Crystal record: ZrGeCl6 (P-31m)

This crystal was built from ZrTiCl6 (P-31m; itself made from ZrCl3 by substitution) by replacing Ti by Ge.

Method
rev-vdW-DF2: plane-wave DFT (VASP), gave the structure
r2SCAN: meta-GGA DFT (VASP), at the rev-vdW-DF2 geometry

Computing times, on virtual CPUs of a shared server
Method | k-points | One run
rev-vdW-DF2 (VASP) | 7×7×7 | 3 min on 4 CPUs
r2SCAN (VASP) | 7×7×7 | 2.9 min on 6 CPUs
One run is the wall time to compute the 8-atom cell from scratch, at fixed geometry with those k-points, plus any analysis of its bands, orbitals and charges, which differs between methods.

A machine-learned potential finds that this structure, once disturbed, distorts and gains at least 11 meV per atom.

Structure
The crystal is trigonal (P-31m). Its primitive cell in extended XYZ format, in Å:
8
Lattice="6.2223 0 0 -3.1111 5.3886 0 0 0 6.7361" pbc="T T T"
Cl 4.262 0 5.21
Cl 2.131 3.691 1.526
Cl 1.96 0 1.526
Cl 0.98 1.698 5.21
Cl -2.131 3.691 5.21
Cl -0.98 1.698 1.526
Ge 0 0 3.368
Zr 0 0 0

Zr has 6 Cl at 2.48 and 2 Ge at 3.37 Å.

Properties
Property | rev-vdW-DF2 | r2SCAN
Band gap (eV) | 2.43 | 2.70
Formation energy (eV/atom) | −1.544 | n/a
Volume per atom (Å³) | 28.23 | n/a
Harmonic-mean electron mass (m_e) | 2.365 | n/a
Harmonic-mean hole mass (m_e) | 0.89 | n/a

In rev-vdW-DF2 the gap is indirect; the valence edge is mainly Cl p and Ge s; the conduction edge is mainly Zr d.

Stability
At 0 K, local-orbital optB88-vdW in the program SIESTA finds it unstable, with imaginary vibration at the zone centre (down to 75i cm⁻¹).